Relaxed structures: MgTaRu2

The amount of Hf in MgTaRu2 was varied, by putting it in place of one Ta atom in cells of 32 and 16 atoms. In each cell the atoms and the lattice relaxed.

MgTaRu2 (Fm-3m), relaxed in LDA+SOC (VASP):
{"group": "Fm-3m", "cell": {"a": 6.154}, "sites": [["Mg", "4a", 0, 0, 0], ["Ru", "8c", 0.25, 0.25, 0.25], ["Ta", "4b", 0, 0, 0.5]]}

MgTaRu2 (Fm-3m), relaxed in LAK (VASP):
{"group": "Fm-3m", "cell": {"a": 6.3}, "sites": [["Mg", "4a", 0, 0, 0], ["Ru", "8c", 0.25, 0.25, 0.25], ["Ta", "4b", 0, 0, 0.5]]}

Hf substituting for Ta in MgTaRu2 (Fm-3m), 12.5% Hf, relaxed in r2SCAN (VASP):
{"group": "Fm-3m", "cell": {"a": 12.471}, "sites": [["Hf", "4b", 0, 0, 0.5], ["Mg", "8c", 0.25, 0.25, 0.25], ["Mg", "24e", 0, 0, 0.2502], ["Ru", "32f", 0.1248, 0.1248, 0.1248], ["Ru", "32f", 0.1267, 0.1267, 0.3733], ["Ta", "4a", 0, 0, 0], ["Ta", "24d", 0, 0.25, 0.25]]}

Hf substituting for Ta in MgTaRu2 (Fm-3m), 12.5% Hf, relaxed in PBEsol (GPAW):
{"group": "Fm-3m", "cell": {"a": 12.414}, "sites": [["Hf", "4b", 0, 0, 0.5], ["Mg", "8c", 0.25, 0.25, 0.25], ["Mg", "24e", 0, 0, 0.2502], ["Ru", "32f", 0.1248, 0.1248, 0.1248], ["Ru", "32f", 0.1268, 0.1268, 0.3732], ["Ta", "4a", 0, 0, 0], ["Ta", "24d", 0, 0.25, 0.25]]}

Hf substituting for Ta in MgTaRu2 (Fm-3m), 12.5% Hf, relaxed in LAK (VASP):
{"group": "Fm-3m", "cell": {"a": 12.626}, "sites": [["Hf", "4b", 0, 0, 0.5], ["Mg", "8c", 0.25, 0.25, 0.25], ["Mg", "24e", 0, 0, 0.2502], ["Ru", "32f", 0.1247, 0.1247, 0.1247], ["Ru", "32f", 0.1268, 0.1268, 0.3732], ["Ta", "4a", 0, 0, 0], ["Ta", "24d", 0, 0.25, 0.25]]}

Hf substituting for Ta in MgTaRu2 (Fm-3m), 25% Hf, relaxed in r2SCAN (VASP):
{"group": "Pm-3m", "cell": {"a": 6.248}, "sites": [["Hf", "1b", 0.5, 0.5, 0.5], ["Mg", "1a", 0, 0, 0], ["Mg", "3c", 0, 0.5, 0.5], ["Ru", "8g", 0.2471, 0.2471, 0.2471], ["Ta", "3d", 0, 0, 0.5]]}

Hf substituting for Ta in MgTaRu2 (Fm-3m), 25% Hf, relaxed in PBEsol (GPAW):
{"group": "Pm-3m", "cell": {"a": 6.221}, "sites": [["Hf", "1b", 0.5, 0.5, 0.5], ["Mg", "1a", 0, 0, 0], ["Mg", "3c", 0, 0.5, 0.5], ["Ru", "8g", 0.2468, 0.2468, 0.2468], ["Ta", "3d", 0, 0, 0.5]]}

Hf substituting for Ta in MgTaRu2 (Fm-3m), 25% Hf, relaxed in LDA+SOC (VASP):
{"group": "Pm-3m", "cell": {"a": 6.174}, "sites": [["Hf", "1b", 0.5, 0.5, 0.5], ["Mg", "1a", 0, 0, 0], ["Mg", "3c", 0, 0.5, 0.5], ["Ru", "8g", 0.2473, 0.2473, 0.2473], ["Ta", "3d", 0, 0, 0.5]]}

Hf substituting for Ta in MgTaRu2 (Fm-3m), 25% Hf, relaxed in LAK (VASP):
{"group": "Pm-3m", "cell": {"a": 6.326}, "sites": [["Hf", "1b", 0.5, 0.5, 0.5], ["Mg", "1a", 0, 0, 0], ["Mg", "3c", 0, 0.5, 0.5], ["Ru", "8g", 0.247, 0.247, 0.247], ["Ta", "3d", 0, 0, 0.5]]}

Hf substituting for Ta in MgTaRu2 (Fm-3m), 25% Hf, relaxed in LDA (SIESTA):
{"group": "Pm-3m", "cell": {"a": 6.177}, "sites": [["Hf", "1b", 0.5, 0.5, 0.5], ["Mg", "1a", 0, 0, 0], ["Mg", "3c", 0, 0.5, 0.5], ["Ru", "8g", 0.2471, 0.2471, 0.2471], ["Ta", "3d", 0, 0, 0.5]]}
